Magnetic moments of Tb3Ni3Ge4 (I-43d)

The starting structure is that of Dy3Au3Sb4 (I-43d), with Dy replaced by Tb, Au replaced by Ni, and Sb replaced by Ge.

Method
VASP relaxed the atoms and the lattice in PBE, with PBE PAW potentials (Ni_pv, Ge_d, Tb_3), a 520 eV cutoff, Gaussian smearing of 0.1 eV and 4×4×4 k-points along the computed cell's own vectors. The spins are collinear and spin–orbit coupling is left out, so no moment has an orbital part. An atom's moment is the part within a sphere round it, so the atoms' moments needn't add up to the cell's.

Computing times, on virtual CPUs of a shared server
Method | k-points | Work | Runs | Total CPU time
PBE (VASP) | 4×4×4 | 1 cell of 20 atoms, relaxed | 4 | 3.3 h
A total includes any relaxation, mostly from another method's geometry, and further runs for band edges, spin states, other properties or references, whose cells and meshes can differ.

The 4f electrons of Tb are frozen in the core, as in Tb³⁺, so no computed moment includes theirs. By Hund's rules the free ion has 9 μB, from spin and orbit together, and a crystal's field can lower that. The PBE formation energy is against the pure elements, each relaxed by the same method, and has no fitted corrections. In a test on known compounds, such values lay typically 0.05 eV per atom from measured enthalpies, and over 0.18 in one case of ten. It doesn't show whether the crystal is stable against other compounds.

Structure
The crystal is cubic, I-43d (No. 220), with a = 9.080 Å. These and the sites are of the conventional cell, and the computed one has 20 atoms.

Element | Site | Position | Spin moment in PBE, without the 4f electrons of Tb (μB)
Ni | 12b | 0, 1/4, 0.8750 | 0.00
Ge | 16c | 0.0710, 0.0710, 0.0710 | 0.00
Tb | 12a | 0, 1/4, 0.3750 | 0.00

Results
Net spin moment of the 20-atom cell, without the 4f electrons of Tb: PBE gives 0.00 μB
Formation energy: PBE gives −0.604 eV/atom
Volume: PBE gives 18.72 Å³ per atom

In PBE the state given has no atom with a moment of 0.1 μB or more, and no gap or one of under 0.1 eV. Its spins started with sizes of 1.5 μB on Ni. The crystal was first relaxed from a start with parallel spins, and two other patterns of signs were then tried at that geometry. Both ended with much the same moments as the first. An order that wasn't tried may lie lower. The relaxation kept the symmetry of the atoms and their starting spins. Any distortions of under 0.02 Å were then averaged out.